Relaxed structures: La2Cu9Mn3P7

In La2Cu9Mn3P7, one P atom in 14 (next to 3 Cu and 6 Mn) was replaced by As, Sb or Te. All runs used one cell of 42 atoms, in which the atoms and the lattice relaxed.

La2Cu9Mn3P7 (P-6), spin-polarized, not the ground state, relaxed in r2SCAN:
{"group": "P-6", "cell": {"a": 9.614, "c": 3.902}, "sites": [["Cu", "3j", 0.0897, 0.7092, 0], ["Cu", "3k", 0.0344, 0.2808, 0.5], ["Cu", "3k", 0.5091, 0.4542, 0.5], ["La", "1a", 0, 0, 0], ["La", "1d", "1/3", "2/3", 0.5], ["Mn", "3j", 0.4454, 0.2111, 0], ["P", "1f", "2/3", "1/3", 0.5], ["P", "3j", 0.0771, 0.4464, 0], ["P", "3k", 0.2516, 0.2205, 0.5]]}

La2Cu9Mn3P7 (P-6), spin-polarized, not the ground state, relaxed in PBEsol:
{"group": "P-6", "cell": {"a": 9.394, "c": 3.821}, "sites": [["Cu", "3j", 0.0888, 0.3772, 0], ["Cu", "3k", 0.0411, 0.7581, 0.5], ["Cu", "3k", 0.5096, 0.0566, 0.5], ["La", "1a", 0, 0, 0], ["La", "1d", "1/3", "2/3", 0.5], ["Mn", "3j", 0.4607, 0.249, 0], ["P", "1f", "2/3", "1/3", 0.5], ["P", "3j", 0.0726, 0.629, 0], ["P", "3k", 0.26, 0.0438, 0.5]]}

As substituting for P (next to 3 Cu and 6 Mn) in La2Cu9Mn3P7 (P-6), 1 in 14, spin-polarized, not the ground state, relaxed in r2SCAN:
{"group": "P-6", "cell": {"a": 9.645, "c": 7.811}, "sites": [["As", "1f", "2/3", "1/3", 0.5], ["Cu", "3j", 0.0353, 0.7543, 0], ["Cu", "3j", 0.5091, 0.0546, 0], ["Cu", "3k", 0.0327, 0.753, 0.5], ["Cu", "3k", 0.5026, 0.0446, 0.5], ["Cu", "6l", 0.0907, 0.3808, 0.2493], ["La", "1c", "1/3", "2/3", 0], ["La", "1d", "1/3", "2/3", 0.5], ["La", "2g", 0, 0, 0.2505], ["Mn", "6l", 0.4403, 0.232, 0.2459], ["P", "1e", "2/3", "1/3", 0], ["P", "3j", 0.251, 0.0309, 0], ["P", "3k", 0.2505, 0.0296, 0.5], ["P", "6l", 0.078, 0.6313, 0.2496]]}

As substituting for P (next to 3 Cu and 6 Mn) in La2Cu9Mn3P7 (P-6), 1 in 14, spin-polarized, not the ground state, relaxed in PBEsol:
{"group": "P-6", "cell": {"a": 9.422, "c": 7.652}, "sites": [["As", "1d", "1/3", "2/3", 0.5], ["Cu", "3j", 0.0548, 0.5462, 0], ["Cu", "3j", 0.2834, 0.0445, 0], ["Cu", "3k", 0.0473, 0.5418, 0.5], ["Cu", "3k", 0.2812, 0.0392, 0.5], ["Cu", "6l", 0.378, 0.2887, 0.2491], ["La", "1e", "2/3", "1/3", 0], ["La", "1f", "2/3", "1/3", 0.5], ["La", "2g", 0, 0, 0.2506], ["Mn", "6l", 0.2074, 0.4522, 0.2379], ["P", "1c", "1/3", "2/3", 0], ["P", "3j", 0.0455, 0.7855, 0], ["P", "3k", 0.0422, 0.7823, 0.5], ["P", "6l", 0.4434, 0.074, 0.2493]]}

Sb substituting for P (next to 3 Cu and 6 Mn) in La2Cu9Mn3P7 (P-6), 1 in 14, spin-polarized, not the ground state, relaxed in r2SCAN:
{"group": "P-6", "cell": {"a": 9.698, "c": 7.829}, "sites": [["Cu", "3j", 0.0286, 0.2772, 0], ["Cu", "3j", 0.4949, 0.4631, 0], ["Cu", "3k", 0.0384, 0.2818, 0.5], ["Cu", "3k", 0.509, 0.4553, 0.5], ["Cu", "6l", 0.0915, 0.7103, 0.252], ["La", "1c", "1/3", "2/3", 0], ["La", "1d", "1/3", "2/3", 0.5], ["La", "2g", 0, 0, 0.2484], ["Mn", "6l", 0.4329, 0.2037, 0.2634], ["P", "1f", "2/3", "1/3", 0.5], ["P", "3j", 0.248, 0.2224, 0], ["P", "3k", 0.2502, 0.2191, 0.5], ["P", "6l", 0.0791, 0.4466, 0.2511], ["Sb", "1e", "2/3", "1/3", 0]]}

Sb substituting for P (next to 3 Cu and 6 Mn) in La2Cu9Mn3P7 (P-6), 1 in 14, spin-polarized, not the ground state, relaxed in PBEsol:
{"group": "P-6", "cell": {"a": 9.473, "c": 7.671}, "sites": [["Cu", "3j", 0.0478, 0.7644, 0], ["Cu", "3j", 0.5078, 0.054, 0], ["Cu", "3k", 0.0355, 0.7566, 0.5], ["Cu", "3k", 0.4973, 0.0329, 0.5], ["Cu", "6l", 0.0897, 0.3782, 0.2475], ["La", "1c", "1/3", "2/3", 0], ["La", "1d", "1/3", "2/3", 0.5], ["La", "2g", 0, 0, 0.251], ["Mn", "6l", 0.442, 0.2408, 0.2288], ["P", "1e", "2/3", "1/3", 0], ["P", "3j", 0.2589, 0.0463, 0], ["P", "3k", 0.258, 0.0387, 0.5], ["P", "6l", 0.0757, 0.6324, 0.2482], ["Sb", "1f", "2/3", "1/3", 0.5]]}

Te substituting for P (next to 3 Cu and 6 Mn) in La2Cu9Mn3P7 (P-6), 1 in 14, spin-polarized, not the ground state, relaxed in r2SCAN:
{"group": "P-6", "cell": {"a": 9.704, "c": 7.856}, "sites": [["Cu", "3j", 0.0299, 0.2784, 0], ["Cu", "3j", 0.4914, 0.4638, 0], ["Cu", "3k", 0.0406, 0.2833, 0.5], ["Cu", "3k", 0.5083, 0.4551, 0.5], ["Cu", "6l", 0.092, 0.7113, 0.2517], ["La", "1c", "1/3", "2/3", 0], ["La", "1d", "1/3", "2/3", 0.5], ["La", "2g", 0, 0, 0.2484], ["Mn", "6l", 0.4289, 0.2011, 0.2694], ["P", "1f", "2/3", "1/3", 0.5], ["P", "3j", 0.2487, 0.2208, 0], ["P", "3k", 0.2485, 0.2184, 0.5], ["P", "6l", 0.079, 0.4475, 0.2511], ["Te", "1e", "2/3", "1/3", 0]]}

Te substituting for P (next to 3 Cu and 6 Mn) in La2Cu9Mn3P7 (P-6), 1 in 14, spin-polarized, not the ground state, relaxed in PBEsol:
{"group": "P-6", "cell": {"a": 9.484, "c": 7.714}, "sites": [["Cu", "3j", 0.0295, 0.2765, 0], ["Cu", "3j", 0.4955, 0.4646, 0], ["Cu", "3k", 0.0492, 0.2842, 0.5], ["Cu", "3k", 0.5053, 0.4543, 0.5], ["Cu", "6l", 0.0893, 0.711, 0.2532], ["La", "1c", "1/3", "2/3", 0], ["La", "1d", "1/3", "2/3", 0.5], ["La", "2g", 0, 0, 0.2484], ["Mn", "6l", 0.4425, 0.2015, 0.2809], ["P", "1f", "2/3", "1/3", 0.5], ["P", "3j", 0.2535, 0.2218, 0], ["P", "3k", 0.257, 0.212, 0.5], ["P", "6l", 0.0754, 0.443, 0.2521], ["Te", "1e", "2/3", "1/3", 0]]}
